Relaxed structures: Zr3NbN4

In Zr3NbN4, every Nb atom was replaced by Ti or W. Each began in the structure of Zr3NbN4, and the atoms and the lattice relaxed within its symmetry.

Zr3NbN4 (Pm-3m), relaxed in r2SCAN:
{"group": "Pm-3m", "cell": {"a": 4.543}, "sites": [["N", "1a", 0, 0, 0], ["N", "3c", 0, 0.5, 0.5], ["Nb", "1b", 0.5, 0.5, 0.5], ["Zr", "3d", 0, 0, 0.5]]}

Zr3WN4 (Pm-3m), unstable to distortion according to a learned potential, relaxed in PBEsol:
{"group": "Pm-3m", "cell": {"a": 4.484}, "sites": [["N", "1a", 0, 0, 0], ["N", "3c", 0, 0.5, 0.5], ["W", "1b", 0.5, 0.5, 0.5], ["Zr", "3d", 0, 0, 0.5]]}
